Computed properties of Co2ZnO3 (C2/m)

The starting structure is that of CoO (R-3m), with 1/3 of the Co replaced by Zn in one ordered arrangement.

How was it computed?
PBE: plane-wave DFT (VASP), gave the structure
PBEsol: plane-wave DFT (GPAW), at the PBE geometry
WC: all-electron DFT with the Wu-Cohen GGA (FLEUR), at the PBE geometry

Computing times, on virtual CPUs of a shared server
Method | k-points | One run
PBE (VASP) | 12×11×11 | not given
PBEsol (GPAW) | 12×11×11 | 17 min on 8 CPUs
WC (FLEUR) | 12×11×11 | not given
r2SCAN (GPAW) | 12×11×11 | 48 min on 8 CPUs
One run is the wall time to compute the 6-atom cell from scratch, at fixed geometry with those k-points, plus any analysis of its bands, orbitals and charges, which differs between methods.

The density of states is a broadened average over interpolated bands, and can be 20% or more from the value at the Fermi level itself. The spins were started parallel.

Where are the atoms?
The crystal is monoclinic (C2/m). Its primitive cell in POSCAR format:
Co2ZnO3
1.0
0.7751 0 -2.9729
0 -3.0359 0
-6.589 1.5179 0.232
O Co Zn
3 2 1
Direct
0 0 0
0.3039 0.3331 0.6662
0.6961 0.6669 0.3338
0.2398 0.1765 0.353
0.7602 0.8235 0.647
0.5 0.5 0

What does the calculation predict?
Property | PBE | PBEsol | WC
Band gap (eV) | 0.06 | 0.00 | 0.00
Formation energy (eV/atom) | −0.798 | n/a | n/a
Spin moment per atom (μB) | 1.00 | 1.00 | 1.00
Volume per atom (Å³) | 9.82 | n/a | n/a
Density of states within 0.4 eV of E_F (states/eV per atom) | n/a | 0.69 | 0.66

The PBE gap is so narrow that the bands may be crossed or inverted. Local-orbital vdW-DF-cx in the program SIESTA disagrees on the formation energy, giving −1.068 eV/atom.